Computed properties of ZrCuGe (P4/nmm)

The starting structure is a calculated one from the Alexandria database (agm001000397).

Our DFT code relaxed the cell in r2SCAN, with our DFT code's soft PAW datasets, plane waves to 500 eV, Gaussian smearing of 0.1 eV. A copy was also relaxed with PBEsol (our DFT code) and the machine-learned potential PET-OMat-S.

Computing times, on virtual CPUs of a shared AMD EPYC server
Method | k-points | One run
r2SCAN (our DFT code) | 10×10×6 | 57 s on 1 CPU
r2SCAN (VASP) | 10×10×6 | not given
PBEsol (our DFT code) | 10×10×6 | 36 s on 1 CPU
r2SCAN (our DFT code, second run) | 10×10×6 | 32 s on 1 CPU
HSE06 (our DFT code) | 10×10×6 | 71 s on 8 CPUs
PET-OMat-S | n/a | under 1 s on 1 CPU
One run is the wall time to compute the 6-atom cell from scratch, at fixed geometry with those k-points, plus any analysis of its bands, orbitals and charges, which differs between methods.

The density of states is a broadened average over interpolated bands, and can be 20% or more from the value at the Fermi level itself.

The crystal is tetragonal, P4/nmm (No. 129, origin choice 1), with a = 3.813 Å, c = 6.717 Å. Its sites are Cu 2a (0, 0, 0); Ge 2c (0, 1/2, 0.239); Zr 2c (1/2, 0, 0.345).

Formation energy (eV/atom): r2SCAN gives −0.648, PBEsol gives −0.662, PET-OMat-S gives −0.586
Volume per atom (Å³): r2SCAN gives 16.27, PBEsol gives 15.91, PET-OMat-S gives 16.50
Bulk modulus (GPa): PBEsol gives 149, PET-OMat-S gives 130
Density of states at E_F (states/eV per atom): r2SCAN gives 0.37, PBEsol gives 0.40
Shear modulus (GPa): PBEsol gives 84, PET-OMat-S gives 77
Debye temperature from elasticity (K): PBEsol gives 429, PET-OMat-S gives 413
Highest phonon at Γ (cm⁻¹): PBEsol gives 256, PET-OMat-S gives 242

It has no band gap in r2SCAN. It has none in HSE06 either.

At 0 K, PBEsol finds no imaginary vibration at the zone centre.